Relaxed structures: ScAl3

In ScAl3, a fraction x of the Sc atoms was replaced by Zr. Every composition used one cell of 12 atoms with 3 of these sites, and the atoms and the lattice relaxed.

ScAl3 (R-3m), relaxed in r2SCAN (VASP):
{"group": "R-3m", "cell": {"a": 5.768, "c": 7.101}, "sites": [["Al", "9e", 0, 0.5, 0], ["Sc", "3a", 0, 0, 0]]}

ScAl3 (R-3m), relaxed in PBEsol (VASP):
{"group": "R-3m", "cell": {"a": 5.75, "c": 7.079}, "sites": [["Al", "9e", 0, 0.5, 0], ["Sc", "3a", 0, 0, 0]]}

ScAl3 (R-3m), relaxed in LDA (ABINIT):
{"group": "R-3m", "cell": {"a": 5.687, "c": 6.995}, "sites": [["Al", "9e", 0, 0.5, 0], ["Sc", "3a", 0, 0, 0]]}

ScAl3 (R-3m), relaxed in MS-B86bl (VASP):
{"group": "R-3m", "cell": {"a": 5.807, "c": 7.159}, "sites": [["Al", "9e", 0, 0.5, 0], ["Sc", "3a", 0, 0, 0]]}

ScAl3 (R-3m), relaxed in revTPSS (VASP):
{"group": "R-3m", "cell": {"a": 5.755, "c": 7.086}, "sites": [["Al", "9e", 0, 0.5, 0], ["Sc", "3a", 0, 0, 0]]}

ZrSc2Al9 (P-3m1), relaxed in PBEsol (VASP):
{"group": "P-3m1", "cell": {"a": 5.758, "c": 7.054}, "sites": [["Al", "3e", 0, 0.5, 0], ["Al", "6i", 0.1675, 0.335, 0.3338], ["Sc", "2d", "1/3", "2/3", 0.667], ["Zr", "1a", 0, 0, 0]]}

ZrSc2Al9 (P-3m1), relaxed in LDA (ABINIT):
{"group": "P-3m1", "cell": {"a": 5.698, "c": 6.98}, "sites": [["Al", "3e", 0, 0.5, 0], ["Al", "6i", 0.1676, 0.3353, 0.3342], ["Sc", "2d", "1/3", "2/3", 0.6673], ["Zr", "1a", 0, 0, 0]]}

ZrSc2Al9 (P-3m1), relaxed in MS-B86bl (VASP):
{"group": "P-3m1", "cell": {"a": 5.811, "c": 7.121}, "sites": [["Al", "3e", 0, 0.5, 0], ["Al", "6i", 0.1675, 0.3349, 0.3329], ["Sc", "2d", "1/3", "2/3", 0.6656], ["Zr", "1a", 0, 0, 0]]}

ZrSc2Al9 (P-3m1), relaxed in revTPSS (VASP):
{"group": "P-3m1", "cell": {"a": 5.765, "c": 7.062}, "sites": [["Al", "3e", 0, 0.5, 0], ["Al", "6i", 0.1675, 0.335, 0.3336], ["Sc", "2d", "1/3", "2/3", 0.6669], ["Zr", "1a", 0, 0, 0]]}

Zr2ScAl9 (P-3m1), relaxed in PBEsol (VASP):
{"group": "P-3m1", "cell": {"a": 5.768, "c": 7.036}, "sites": [["Al", "3e", 0, 0.5, 0], ["Al", "6i", 0.1661, 0.3321, 0.3319], ["Sc", "1a", 0, 0, 0], ["Zr", "2d", "1/3", "2/3", 0.665]]}

Zr2ScAl9 (P-3m1), relaxed in LDA (ABINIT):
{"group": "P-3m1", "cell": {"a": 5.71, "c": 6.965}, "sites": [["Al", "3e", 0, 0.5, 0], ["Al", "6i", 0.1659, 0.3318, 0.3316], ["Sc", "1a", 0, 0, 0], ["Zr", "2d", "1/3", "2/3", 0.6648]]}

Zr2ScAl9 (P-3m1), relaxed in MS-B86bl (VASP):
{"group": "P-3m1", "cell": {"a": 5.816, "c": 7.092}, "sites": [["Al", "3e", 0, 0.5, 0], ["Al", "6i", 0.1661, 0.3322, 0.3322], ["Sc", "1a", 0, 0, 0], ["Zr", "2d", "1/3", "2/3", 0.6649]]}

ZrAl3 (R-3m), relaxed in r2SCAN (VASP):
{"group": "R-3m", "cell": {"a": 5.785, "c": 7.046}, "sites": [["Al", "9e", 0, 0.5, 0], ["Zr", "3a", 0, 0, 0]]}

ZrAl3 (R-3m), relaxed in PBEsol (VASP):
{"group": "R-3m", "cell": {"a": 5.77, "c": 7.032}, "sites": [["Al", "9e", 0, 0.5, 0], ["Zr", "3a", 0, 0, 0]]}

ZrAl3 (R-3m), relaxed in LDA (ABINIT):
{"group": "R-3m", "cell": {"a": 5.715, "c": 6.967}, "sites": [["Al", "9e", 0, 0.5, 0], ["Zr", "3a", 0, 0, 0]]}

ZrAl3 (R-3m), relaxed in MS-B86bl (VASP):
{"group": "R-3m", "cell": {"a": 5.813, "c": 7.081}, "sites": [["Al", "9e", 0, 0.5, 0], ["Zr", "3a", 0, 0, 0]]}

ZrAl3 (R-3m), relaxed in revTPSS (VASP):
{"group": "R-3m", "cell": {"a": 5.776, "c": 7.039}, "sites": [["Al", "9e", 0, 0.5, 0], ["Zr", "3a", 0, 0, 0]]}
